Relaxed structures from a DFT study of Na on Si's site in Si3N4 (P63/m)

They can include metastable forms and reference structures, such as a clean host or a free molecule. Learned potentials proposed many of the starting structures, and made any amorphous part.

A periodic cell (N96NaSi71, charge -1, atomic moments summing to 1.4 μB), relaxed in r2SCAN:
168
Lattice="0 13.1731 0 11.4083 6.5866 0 -3.8028 6.5866 -11.6244" pbc="T T T"
Na 7.513 13.698 -10.959
N -2.259 8.623 -10.892
N 1.023 10.991 -10.898
N 3.784 10.957 -10.899
Si -2.186 11.613 -10.896
Si 5.354 11.642 -10.908
Si 2.412 12.012 -10.903
N -2.34 13.378 -10.892
N 5.141 13.363 -10.916
N 1.331 15.117 -10.901
Si -0.229 15.854 -10.899
N -2.796 17.628 -10.901
N 0.003 17.565 -10.899
N 4.78 17.594 -10.905
Si 1.594 18.242 -10.903
Si -1.353 18.625 -10.898
Si 6.181 18.595 -10.915
N 1.416 19.964 -10.898
N 5.2 21.746 -10.898
Si 3.604 22.414 -10.899
N 7.605 17.683 -10.786
Si -1.549 8.157 -9.485
N 6.239 11.227 -9.459
Si 5.089 14.32 -9.459
Si 2.17 14.685 -9.451
N 3.747 15.379 -9.463
Si 3.997 17.088 -9.453
N 6.175 19.552 -9.452
N 7.616 21.955 -9.45
N -1.412 6.39 -9.438
N 0.067 8.79 -9.385
Si 0.23 10.496 -9.435
N -1.338 11.222 -9.429
N 2.39 12.963 -9.447
Si -2.407 14.323 -9.446
N -1.03 15.375 -9.437
N 2.415 17.792 -9.443
Si 1.406 20.91 -9.437
Si 6.025 21.277 -9.449
N 2.82 21.909 -9.444
Si 7.822 23.672 -9.446
N 6.545 15.161 -9.275
Si -1.382 5.443 -7.992
N -2.382 8.574 -7.989
Si 3.606 9.255 -7.993
N 1.033 11.004 -7.98
N 3.809 10.972 -8
Si 5.396 11.649 -7.995
Si -2.201 11.653 -7.997
Si 2.429 12.019 -7.989
N -2.393 13.38 -7.992
N 5.172 13.37 -7.992
N 1.362 15.136 -7.988
Si 7.436 15.84 -8.004
Si -0.215 15.857 -7.982
N -0.002 17.571 -7.983
N 4.816 17.583 -8.003
N 7.611 17.563 -7.994
Si 1.59 18.239 -7.986
Si 6.225 18.593 -8.004
N 1.427 19.959 -7.984
N 5.196 21.736 -7.994
N 8.622 24.177 -7.993
N 3.815 15.371 -6.557
N -1.403 6.381 -6.532
Si 1.391 7.741 -6.536
Si -1.577 8.109 -6.54
N 0.016 8.783 -6.519
N 2.798 8.757 -6.542
Si 0.216 10.499 -6.536
Si 7.82 10.498 -6.54
N -1.368 11.207 -6.537
N 6.235 11.207 -6.546
N 2.406 12.97 -6.539
Si 5.207 14.344 -6.545
Si 2.221 14.696 -6.538
N 6.621 15.341 -6.524
N -1.018 15.357 -6.534
Si 4.017 17.085 -6.545
N 2.43 17.784 -6.536
N 6.196 19.547 -6.549
Si 8.995 20.916 -6.538
Si 6.022 21.272 -6.54
N 7.609 21.956 -6.543
N 0.003 4.389 -5.074
Si 1.594 5.062 -5.08
Si -1.378 5.428 -5.082
N 1.419 6.789 -5.085
N 5.182 8.554 -5.091
Si 3.598 9.262 -5.089
N 1.022 11.002 -5.083
N 3.804 10.98 -5.094
N 8.621 11.003 -5.088
Si 5.395 11.659 -5.092
Si 2.423 12.024 -5.083
N 5.221 13.383 -5.094
N 1.388 15.147 -5.09
N 8.999 15.144 -5.08
Si -0.203 15.839 -5.07
Si 7.413 15.843 -5.079
N 4.822 17.585 -5.092
N 7.612 17.564 -5.083
Si 9.201 18.248 -5.088
Si 6.227 18.601 -5.091
N 9.016 19.969 -5.092
N 3.81 15.368 -3.652
N 2.428 4.615 -3.628
N 6.189 6.378 -3.642
Si 1.387 7.736 -3.63
Si 6.017 8.103 -3.635
N 0.01 8.781 -3.627
N 2.783 8.766 -3.64
N 7.605 8.783 -3.639
Si 0.212 10.499 -3.633
Si 7.812 10.496 -3.636
N 6.223 11.195 -3.643
N 2.395 12.973 -3.634
N 10.004 12.962 -3.629
Si 5.188 14.328 -3.637
Si 2.208 14.704 -3.617
Si 9.829 14.687 -3.632
N -0.998 15.339 -3.635
N 6.6 15.337 -3.63
Si 4.014 17.084 -3.636
N 10.036 17.789 -3.636
Si 9.002 20.922 -3.628
Si 1.583 5.052 -2.168
Si 6.229 5.429 -2.188
N 1.412 6.788 -2.177
N 5.155 8.544 -2.191
Si 3.582 9.269 -2.186
N 1.016 11.002 -2.18
N 3.796 10.982 -2.188
N 8.601 11.007 -2.186
Si 5.392 11.65 -2.187
Si 2.417 12.032 -2.177
Si 10.017 12.005 -2.174
N 5.224 13.371 -2.189
N 1.402 15.167 -2.171
N 8.998 15.157 -2.185
Si 7.405 15.834 -2.18
N 7.6 17.546 -2.175
N 4.828 17.59 -2.192
Si 9.181 18.24 -2.193
N 8.919 19.934 -2.211
Si -0.228 2.637 -2.095
N -0.01 4.385 -2.129
Si 8.949 7.769 -0.77
N 10.305 8.691 -0.808
N 3.865 15.376 -0.781
Si 4.029 3.908 -0.736
N 2.451 4.625 -0.733
N 6.175 6.37 -0.731
Si 1.387 7.732 -0.721
Si 5.975 8.093 -0.731
N 0.005 8.781 -0.719
N 2.769 8.781 -0.732
N 7.542 8.778 -0.727
Si 0.21 10.497 -0.731
Si 7.805 10.479 -0.735
N 6.219 11.199 -0.733
N 2.386 12.979 -0.73
N 9.948 12.974 -0.738
Si 5.205 14.322 -0.735
Si 9.82 14.69 -0.731
Si 2.244 14.751 -0.687
N 6.622 15.316 -0.725
N 10.038 17.815 -0.728

A periodic cell (N96NaSi71, charge +1), relaxed in r2SCAN:
168
Lattice="0 13.1731 0 11.4083 6.5866 0 -3.8028 6.5866 -11.6244" pbc="T T T"
N -2.562 8.486 -10.897
N 3.741 10.931 -10.901
N 0.96 11.02 -10.897
Si 5.318 11.56 -10.897
Si -2.411 11.679 -10.896
Si 2.38 12.012 -10.898
Na 7.564 13.148 -10.878
N 5.155 13.298 -10.897
N -2.351 13.425 -10.893
N 1.401 15.14 -10.894
N 7.382 15.647 -10.897
Si -0.188 15.826 -10.889
N 0.044 17.545 -10.892
N 4.984 17.535 -10.895
N -2.777 17.59 -10.902
Si 1.631 18.242 -10.897
Si -1.318 18.57 -10.897
Si 6.459 18.569 -10.895
N 1.381 19.96 -10.901
N 5.172 21.726 -10.901
Si 3.564 22.387 -10.905
N 6.717 15.144 -9.61
N -1.439 6.369 -9.456
N -0.04 8.783 -9.474
Si 0.138 10.514 -9.461
N -1.479 11.165 -9.483
N 6.239 11.207 -9.46
Si 5.165 14.29 -9.483
N 3.833 15.373 -9.455
Si 4.074 17.095 -9.464
N 2.48 17.806 -9.452
Si -1.62 8.105 -9.441
N 2.765 8.742 -9.443
N 2.393 12.965 -9.447
Si -2.403 14.332 -9.436
Si 2.229 14.693 -9.436
N -1.008 15.36 -9.429
N 6.23 19.544 -9.445
Si 1.353 20.913 -9.449
Si 6.014 21.258 -9.45
N 7.606 21.943 -9.445
Si 7.824 23.64 -9.44
Si 7.416 15.82 -8.081
N 7.578 17.539 -8.101
Si -1.377 5.421 -7.987
N -2.425 8.538 -7.991
Si 3.588 9.247 -7.995
N 0.973 11.01 -8.015
N 3.794 10.97 -8.003
Si -2.237 11.646 -8.009
Si 5.388 11.648 -7.993
Si 2.401 12.008 -8
N -2.388 13.372 -7.984
N 5.22 13.38 -8.013
N 1.386 15.146 -7.987
Si -0.2 15.849 -7.973
N 0.013 17.566 -7.992
N 4.831 17.565 -7.984
Si 1.61 18.243 -7.999
Si 6.213 18.601 -8
N 1.391 19.966 -7.996
N 5.176 21.717 -7.999
N 8.623 24.163 -7.994
N -1.405 11.19 -6.552
Si 5.186 14.33 -6.557
N 6.592 15.346 -6.609
N -1.409 6.368 -6.536
Si 1.378 7.74 -6.538
Si -1.591 8.092 -6.534
N -0.006 8.778 -6.548
N 2.782 8.759 -6.539
Si 0.187 10.498 -6.55
Si 7.813 10.491 -6.536
N 6.228 11.198 -6.544
N 2.387 12.954 -6.544
Si 2.209 14.68 -6.534
N -1.01 15.35 -6.513
N 3.8 15.36 -6.538
Si 4.007 17.077 -6.534
N 2.427 17.794 -6.536
N 6.198 19.541 -6.542
Si 8.994 20.913 -6.53
Si 6.015 21.267 -6.541
N 7.606 21.948 -6.54
N -0.004 4.384 -5.055
Si 1.586 5.067 -5.079
Si -1.387 5.422 -5.079
N 1.41 6.792 -5.083
N 5.18 8.547 -5.087
Si 3.596 9.254 -5.086
N 1.003 10.996 -5.096
N 3.803 10.973 -5.084
N 8.622 10.987 -5.083
Si 5.394 11.654 -5.087
Si 2.415 12.006 -5.09
N 5.217 13.381 -5.101
N 1.372 15.13 -5.077
N 8.972 15.129 -5.091
Si 7.391 15.842 -5.126
N 4.806 17.579 -5.075
N 7.596 17.561 -5.114
Si 9.187 18.239 -5.09
Si 6.21 18.596 -5.085
N 9.024 19.968 -5.071
Si -0.209 15.84 -5.043
N 6.584 15.348 -3.66
N -1.01 2.171 -3.561
N 2.399 4.605 -3.616
N 6.189 6.367 -3.627
Si 1.384 7.741 -3.628
Si 6.017 8.094 -3.634
N -0.005 8.775 -3.636
N 2.791 8.762 -3.627
N 7.607 8.772 -3.627
Si 0.201 10.492 -3.64
Si 7.814 10.489 -3.629
N 6.236 11.21 -3.631
N 2.392 12.956 -3.635
N 10.001 12.955 -3.625
Si 5.182 14.327 -3.644
Si 2.213 14.679 -3.633
Si 9.811 14.681 -3.634
N 3.798 15.364 -3.625
Si 3.99 17.084 -3.622
N 10.021 17.782 -3.633
Si 8.992 20.914 -3.613
N 4.774 4.422 -2.156
Si 1.567 5.061 -2.158
Si 6.2 5.421 -2.171
N 1.412 6.787 -2.176
N 5.193 8.56 -2.177
Si 3.606 9.262 -2.176
N 1.015 10.994 -2.184
N 3.819 10.98 -2.164
N 8.637 10.979 -2.181
Si 5.415 11.658 -2.17
Si 2.427 12.007 -2.185
Si 10.019 12.015 -2.168
N 5.197 13.381 -2.184
N 1.379 15.125 -2.178
N 8.973 15.129 -2.178
Si 7.387 15.834 -2.196
N 7.594 17.557 -2.178
Si 9.188 18.232 -2.181
N 9.025 19.965 -2.157
Si -0.188 2.647 -2.088
N -0.025 4.366 -2.07
Si 3.941 3.926 -0.708
N 2.325 4.579 -0.684
N 6.195 6.379 -0.724
Si 1.399 7.748 -0.725
Si 8.97 7.702 -0.686
Si 6.033 8.107 -0.727
N -0.001 8.771 -0.729
N 2.796 8.774 -0.723
N 7.638 8.784 -0.712
Si 0.214 10.468 -0.738
Si 7.878 10.507 -0.702
N 6.285 11.22 -0.717
N 2.364 12.953 -0.715
N 10.032 12.957 -0.723
Si 5.156 14.326 -0.73
Si 2.183 14.689 -0.727
Si 9.815 14.671 -0.727
N 6.567 15.329 -0.743
N 3.763 15.369 -0.699
N 10.037 17.794 -0.713
N 10.521 8.557 -0.56

A periodic cell (N96NaSi71, charge +3), relaxed in r2SCAN:
168
Lattice="0 13.1731 0 11.4083 6.5866 0 -3.8028 6.5866 -11.6244" pbc="T T T"
N -2.347 8.521 -10.893
N 3.768 10.943 -10.903
N 1.004 11.012 -10.893
Si 5.348 11.568 -10.899
Si -1.644 11.904 -10.888
Si 2.418 12.022 -10.893
N 5.169 13.305 -10.894
Na 7.615 13.285 -10.868
N -2.371 13.4 -10.883
N 1.354 15.11 -10.885
Si -0.211 15.836 -10.879
N 7.028 15.848 -10.893
N 0.026 17.539 -10.883
N -2.774 17.616 -10.893
N 4.747 17.601 -10.896
Si 1.601 18.231 -10.893
Si -1.314 18.592 -10.891
Si 5.686 18.961 -10.899
N 1.438 19.951 -10.905
N 5.174 21.732 -10.903
Si 3.565 22.408 -10.911
N 6.537 15.347 -9.692
Si -1.551 8.111 -9.484
N 6.249 11.207 -9.462
Si 5.088 14.283 -9.48
N 3.772 15.363 -9.457
N 7.614 21.965 -9.455
N -1.401 6.364 -9.438
N 0.048 8.762 -9.423
N 2.799 8.75 -9.443
Si 0.293 10.444 -9.408
N -1.282 11.242 -9.411
N 2.403 12.963 -9.438
Si -2.417 14.361 -9.394
Si 2.172 14.676 -9.423
N -1.016 15.355 -9.414
Si 3.964 17.066 -9.407
N 2.413 17.783 -9.426
N 6.119 19.609 -9.435
Si 1.411 20.886 -9.439
Si 6.012 21.366 -9.421
Si 7.842 23.675 -9.435
N 7.607 17.59 -8.18
Si 7.426 15.874 -8.12
Si -1.374 5.427 -7.979
N -2.43 8.553 -8.046
Si 3.586 9.279 -7.982
N 1.053 10.985 -7.967
N 3.821 10.993 -8.002
Si -2.208 11.678 -7.992
Si 5.412 11.657 -7.993
Si 2.437 12.025 -7.972
N -2.403 13.393 -7.969
N 5.253 13.396 -8.026
N 1.368 15.134 -7.965
N 0 17.557 -7.959
N 4.823 17.565 -8
Si 1.582 18.241 -7.966
Si 6.206 18.6 -8.002
N 1.42 19.96 -7.98
N 5.183 21.771 -7.979
N 8.629 24.167 -7.985
Si -0.21 15.848 -7.942
Si -1.604 8.103 -6.564
Si 5.203 14.352 -6.566
N 6.598 15.392 -6.648
N 6.197 19.551 -6.561
N -1.414 6.38 -6.534
Si 1.38 7.749 -6.535
N -0.012 8.783 -6.548
N 2.785 8.772 -6.535
Si 0.21 10.497 -6.527
Si 7.818 10.501 -6.53
N -1.382 11.213 -6.548
N 6.24 11.216 -6.546
N 2.403 12.973 -6.527
Si 2.212 14.694 -6.508
N -1.014 15.361 -6.481
N 3.807 15.372 -6.547
Si 4.006 17.085 -6.526
N 2.424 17.786 -6.521
Si 8.995 20.932 -6.499
Si 6.017 21.285 -6.531
N 7.607 21.958 -6.531
Si 1.592 5.077 -5.067
Si -1.383 5.437 -5.076
N 1.409 6.799 -5.081
N 5.178 8.554 -5.083
Si 3.595 9.269 -5.08
N 1.016 11.004 -5.081
N 3.809 10.987 -5.084
N 8.63 10.996 -5.08
Si 5.399 11.669 -5.097
Si 2.422 12.022 -5.075
N 5.236 13.4 -5.115
N 1.371 15.144 -5.052
N 8.97 15.138 -5.112
Si 7.396 15.86 -5.148
N 4.818 17.592 -5.085
N 7.609 17.578 -5.137
Si 9.201 18.256 -5.083
Si 6.222 18.61 -5.095
N 0.001 4.401 -5.023
Si -0.207 15.857 -5.011
N 9.037 19.984 -5.049
Si 5.186 14.341 -3.655
Si 9.811 14.698 -3.657
N 6.585 15.373 -3.678
N 2.419 4.625 -3.602
N 6.209 6.384 -3.64
Si 1.379 7.755 -3.64
Si 6.017 8.106 -3.634
N -0.007 8.786 -3.633
N 2.784 8.767 -3.626
N 7.611 8.783 -3.61
Si 0.21 10.502 -3.634
Si 7.812 10.498 -3.64
N 6.234 11.205 -3.643
N 2.392 12.97 -3.619
N 9.993 12.965 -3.611
Si 2.202 14.69 -3.6
N 3.793 15.373 -3.625
Si 4.01 17.086 -3.635
N 10.036 17.799 -3.631
Si 9.008 20.939 -3.596
N -1.003 2.211 -3.513
Si 1.592 5.092 -2.159
Si 6.237 5.439 -2.192
N 1.39 6.805 -2.171
N 5.17 8.545 -2.179
Si 3.593 9.263 -2.178
N 1.02 10.998 -2.178
N 3.804 10.973 -2.177
N 8.627 10.976 -2.167
Si 5.39 11.653 -2.199
Si 2.429 12.015 -2.177
Si 10.009 12.012 -2.17
N 5.23 13.374 -2.207
N 8.982 15.183 -2.207
Si 7.387 15.867 -2.22
N 4.854 17.574 -2.195
N 7.62 17.581 -2.185
Si 9.211 18.244 -2.182
N 1.373 15.141 -2.118
N 9.054 19.983 -2.138
Si -0.179 2.699 -2.042
N 0.001 4.414 -1.982
Si 4.092 3.858 -0.753
Si 7.767 10.479 -0.759
Si 9.811 14.779 -0.762
N 6.599 15.339 -0.755
N 2.518 4.655 -0.741
N 6.206 6.376 -0.724
Si 8.894 7.696 -0.682
Si 1.38 7.774 -0.749
Si 5.975 8.091 -0.724
N 0.003 8.795 -0.71
N 2.782 8.765 -0.713
N 7.577 8.775 -0.7
Si 0.235 10.505 -0.729
N 6.217 11.199 -0.735
N 2.404 12.952 -0.719
N 9.918 13.022 -0.74
Si 5.212 14.301 -0.748
Si 2.249 14.697 -0.679
N 3.848 15.35 -0.747
N 10.048 17.791 -0.714
N 10.341 8.758 -0.47

A periodic cell (N96NaSi71, charge -2, atomic moments summing to 0.7 μB), relaxed in r2SCAN:
168
Lattice="0 13.1731 0 11.4083 6.5866 0 -3.8028 6.5866 -11.6244" pbc="T T T"
N -2.232 8.662 -10.897
N 1.031 10.978 -10.898
N 3.787 10.962 -10.896
Si -2.157 11.601 -10.898
Si 5.356 11.666 -10.899
Si 2.413 12.013 -10.898
N -2.342 13.37 -10.899
N 5.155 13.377 -10.901
Na 7.474 13.859 -10.899
N 1.328 15.114 -10.9
Si -0.23 15.853 -10.898
N -2.802 17.623 -10.896
N -0.005 17.566 -10.901
N 4.779 17.597 -10.903
N 7.636 17.782 -10.889
Si 1.595 18.231 -10.899
Si -1.364 18.629 -10.897
Si 6.171 18.599 -10.902
N 1.417 19.957 -10.897
N 5.197 21.748 -10.897
Si 3.604 22.419 -10.897
Si -1.556 8.173 -9.477
N 3.74 15.361 -9.453
N -1.422 6.397 -9.442
N 0.072 8.784 -9.38
Si 0.239 10.489 -9.43
N -1.325 11.219 -9.426
N 6.226 11.225 -9.448
N 2.366 12.955 -9.443
Si -2.419 14.317 -9.447
Si 5.157 14.36 -9.414
Si 2.175 14.68 -9.448
N -1.037 15.366 -9.441
Si 4.012 17.06 -9.448
N 2.418 17.777 -9.444
N 6.146 19.559 -9.44
Si 1.407 20.901 -9.436
Si 6.016 21.274 -9.444
N 2.821 21.901 -9.445
N 7.609 21.955 -9.45
Si 7.807 23.675 -9.443
N 6.493 15.292 -9.318
Si 7.375 15.813 -8.052
Si -1.391 5.446 -7.997
N -2.395 8.588 -7.993
Si 3.598 9.245 -7.989
N 1.038 10.994 -7.973
N 3.795 10.955 -7.995
Si -2.218 11.637 -8
Si 5.374 11.654 -7.985
Si 2.43 12.017 -7.983
N 5.111 13.343 -7.966
N -2.403 13.373 -7.996
N 1.354 15.131 -7.987
Si -0.219 15.854 -7.989
N -0.012 17.57 -7.992
N 4.8 17.596 -7.994
N 7.605 17.557 -7.979
Si 1.59 18.225 -7.991
Si 6.225 18.585 -8.001
N 1.424 19.948 -7.984
N 5.191 21.738 -7.987
N 8.614 24.175 -7.991
Si -1.592 8.114 -6.553
N -1.411 6.382 -6.536
Si 1.381 7.733 -6.537
N 2.79 8.745 -6.537
N 0.01 8.779 -6.518
Si 0.209 10.496 -6.535
Si 7.81 10.498 -6.537
N -1.372 11.207 -6.536
N 6.224 11.197 -6.538
N 2.383 12.966 -6.53
Si 5.201 14.33 -6.549
Si 2.215 14.693 -6.539
N -1.025 15.35 -6.545
N 6.612 15.329 -6.515
N 3.807 15.367 -6.545
Si 4.013 17.081 -6.545
N 2.421 17.775 -6.535
N 6.195 19.548 -6.544
Si 8.988 20.908 -6.543
Si 6.019 21.269 -6.539
N 7.607 21.954 -6.541
N -0.003 4.386 -5.092
Si 1.589 5.056 -5.082
Si -1.382 5.428 -5.086
N 1.412 6.784 -5.083
N 5.177 8.552 -5.088
Si 3.592 9.256 -5.087
N 1.018 10.995 -5.08
N 3.798 10.973 -5.09
N 8.616 11.003 -5.087
Si 5.388 11.658 -5.087
Si 2.417 12.019 -5.08
N 5.21 13.377 -5.083
N 1.384 15.146 -5.09
N 8.997 15.146 -5.083
Si -0.208 15.837 -5.086
Si 7.404 15.836 -5.087
N 4.819 17.584 -5.092
N 7.608 17.559 -5.075
Si 9.196 18.243 -5.088
Si 6.225 18.597 -5.093
N 9.009 19.965 -5.093
N -0.998 15.332 -3.656
N 3.812 15.364 -3.652
N 2.432 4.615 -3.634
N 6.187 6.377 -3.642
Si 1.38 7.732 -3.63
Si 6.015 8.101 -3.633
N 0.006 8.78 -3.625
N 2.777 8.761 -3.638
N 7.604 8.781 -3.639
Si 0.207 10.497 -3.63
Si 7.811 10.495 -3.633
N 6.217 11.186 -3.639
N 2.388 12.971 -3.632
N 9.998 12.963 -3.633
Si 5.19 14.324 -3.633
Si 2.208 14.704 -3.62
Si 9.824 14.687 -3.636
N 6.599 15.334 -3.627
Si 4.016 17.08 -3.638
N 10.034 17.79 -3.633
Si 9.001 20.918 -3.628
N -0.004 4.385 -2.188
Si 1.583 5.046 -2.173
Si 6.232 5.429 -2.189
N 1.41 6.785 -2.178
N 5.152 8.542 -2.189
Si 3.58 9.266 -2.185
N 1.011 11 -2.176
N 3.792 10.98 -2.185
N 8.6 11.012 -2.187
Si 5.391 11.644 -2.182
Si 2.412 12.032 -2.174
Si 10.025 12.002 -2.176
N 5.226 13.365 -2.184
N 1.404 15.171 -2.177
N 8.998 15.155 -2.185
Si 7.404 15.832 -2.181
N 7.599 17.543 -2.172
N 4.838 17.582 -2.198
Si 9.179 18.24 -2.188
N 8.914 19.931 -2.21
Si -0.232 2.641 -2.119
N 10.29 8.715 -0.852
Si 8.959 7.774 -0.762
N 3.874 15.371 -0.79
Si 4.042 3.902 -0.741
N 2.476 4.631 -0.746
N 6.169 6.368 -0.73
Si 1.383 7.729 -0.725
Si 5.977 8.092 -0.727
N 0.004 8.781 -0.719
N 2.766 8.779 -0.732
N 7.541 8.774 -0.73
Si 0.202 10.5 -0.725
Si 7.814 10.472 -0.732
N 6.219 11.189 -0.731
N 2.38 12.983 -0.729
N 9.945 12.974 -0.737
Si 5.211 14.317 -0.733
Si 9.818 14.69 -0.729
Si 2.247 14.759 -0.692
N 6.625 15.316 -0.724
N 10.031 17.814 -0.724

A periodic cell (N96NaSi71, atomic moments summing to 2.1 μB), relaxed in r2SCAN:
168
Lattice="0 13.1731 0 11.4083 6.5866 0 -3.8028 6.5866 -11.6244" pbc="T T T"
N -2.165 8.675 -10.9
N 1.022 10.991 -10.896
N 3.783 10.957 -10.897
Si 5.355 11.633 -10.905
Si -2.191 11.65 -10.892
Si 2.416 12.017 -10.902
N -2.328 13.398 -10.894
N 5.157 13.354 -10.908
Na 7.558 13.6 -10.946
N 1.356 15.129 -10.903
Si -0.213 15.851 -10.897
N -2.797 17.629 -10.899
N 0.011 17.568 -10.896
N 4.792 17.596 -10.899
Si 1.602 18.242 -10.899
Si -1.349 18.608 -10.896
Si 6.196 18.598 -10.901
N 1.407 19.968 -10.896
N 5.196 21.742 -10.893
Si 3.604 22.416 -10.895
N 7.611 17.641 -10.788
N 6.239 11.224 -9.456
Si 5.109 14.314 -9.457
N 3.77 15.379 -9.458
Si 4.004 17.092 -9.451
N -1.44 6.387 -9.437
Si -1.537 8.129 -9.414
N 0.05 8.792 -9.404
Si 0.225 10.513 -9.435
N -1.345 11.225 -9.434
N 2.393 12.965 -9.446
Si -2.402 14.332 -9.444
Si 2.187 14.689 -9.45
N -1.019 15.376 -9.438
N 2.421 17.795 -9.439
N 6.178 19.555 -9.444
Si 1.413 20.907 -9.435
Si 6.026 21.278 -9.444
N 2.813 21.915 -9.44
N 7.618 21.955 -9.449
Si 7.819 23.668 -9.442
N 6.603 15.123 -9.302
Si -1.387 5.433 -7.978
N -2.386 8.574 -7.97
Si 3.608 9.256 -7.987
N 1.033 11 -7.982
N 3.81 10.973 -7.998
Si 5.4 11.647 -7.99
Si -2.2 11.661 -7.999
Si 2.431 12.019 -7.99
N -2.393 13.383 -7.992
N 5.183 13.37 -7.988
N 1.373 15.142 -7.99
Si 7.428 15.838 -7.996
Si -0.207 15.857 -7.983
N -0.001 17.575 -7.984
N 4.821 17.576 -7.999
N 7.609 17.561 -8.034
Si 1.593 18.24 -7.982
Si 6.219 18.599 -8
N 1.419 19.963 -7.984
N 5.196 21.737 -7.991
N 8.621 24.173 -7.99
N -1.404 6.38 -6.526
Si 1.396 7.742 -6.531
Si -1.573 8.106 -6.519
N 0.018 8.783 -6.527
N 2.799 8.759 -6.538
Si 0.213 10.502 -6.536
Si 7.82 10.497 -6.533
N -1.373 11.206 -6.543
N 6.237 11.204 -6.54
N 2.404 12.968 -6.54
Si 5.207 14.342 -6.538
Si 2.224 14.694 -6.542
N 6.618 15.347 -6.522
N -1.012 15.356 -6.536
N 3.818 15.37 -6.55
Si 4.018 17.085 -6.54
N 2.432 17.788 -6.533
N 6.2 19.547 -6.546
Si 8.998 20.919 -6.538
Si 6.025 21.273 -6.538
N 7.612 21.955 -6.541
N 0.006 4.388 -5.066
Si 1.595 5.066 -5.077
Si -1.375 5.425 -5.073
N 1.422 6.792 -5.082
N 5.187 8.554 -5.088
Si 3.604 9.26 -5.085
N 1.023 11.001 -5.086
N 3.808 10.978 -5.09
N 8.626 11 -5.083
Si 5.399 11.657 -5.086
Si 2.427 12.019 -5.085
N 5.223 13.381 -5.089
N 1.39 15.148 -5.095
N 9 15.142 -5.07
Si -0.202 15.84 -5.072
Si 7.415 15.845 -5.075
N 4.822 17.585 -5.088
N 7.613 17.564 -5.093
Si 9.203 18.248 -5.088
Si 6.228 18.602 -5.09
N 9.022 19.969 -5.092
N -0.994 2.169 -3.629
N 2.428 4.616 -3.625
N 6.193 6.377 -3.639
Si 1.392 7.74 -3.628
Si 6.023 8.103 -3.634
N 0.012 8.78 -3.627
N 2.79 8.767 -3.635
N 7.612 8.782 -3.638
Si 0.211 10.498 -3.636
Si 7.818 10.495 -3.63
N 6.231 11.2 -3.635
N 2.398 12.971 -3.635
N 10.008 12.959 -3.62
Si 5.196 14.329 -3.636
Si 2.22 14.7 -3.64
Si 9.832 14.684 -3.621
N 6.604 15.34 -3.627
N 3.817 15.368 -3.643
Si 4.015 17.086 -3.633
N 10.037 17.788 -3.636
Si 9.005 20.919 -3.631
Si 1.586 5.06 -2.167
Si 6.232 5.43 -2.186
N 1.416 6.792 -2.175
N 5.172 8.552 -2.186
Si 3.595 9.269 -2.183
N 1.014 10.999 -2.181
N 3.802 10.986 -2.181
N 8.615 10.998 -2.178
Si 5.398 11.652 -2.182
Si 2.415 12.019 -2.187
Si 10.022 12.005 -2.165
N 5.22 13.376 -2.183
N 8.999 15.149 -2.175
N 1.413 15.167 -2.192
Si 7.41 15.836 -2.178
N 7.602 17.547 -2.175
N 4.827 17.589 -2.186
Si 9.185 18.24 -2.192
N 8.93 19.937 -2.21
Si -0.216 2.631 -2.102
N -0.004 4.38 -2.104
Si 8.979 7.752 -0.759
N 10.385 8.625 -0.788
Si 2.266 14.72 -0.762
N 3.855 15.379 -0.763
Si 4.023 3.928 -0.733
N 2.442 4.628 -0.725
N 6.182 6.372 -0.729
Si 1.398 7.743 -0.723
Si 6.001 8.097 -0.731
N 0.009 8.78 -0.718
N 2.782 8.787 -0.73
N 7.578 8.776 -0.726
Si 0.209 10.493 -0.731
Si 7.815 10.482 -0.727
N 6.228 11.202 -0.728
N 2.364 12.973 -0.728
N 9.97 12.97 -0.726
Si 5.216 14.321 -0.732
Si 9.825 14.688 -0.723
N 6.618 15.323 -0.723
N 10.04 17.814 -0.726
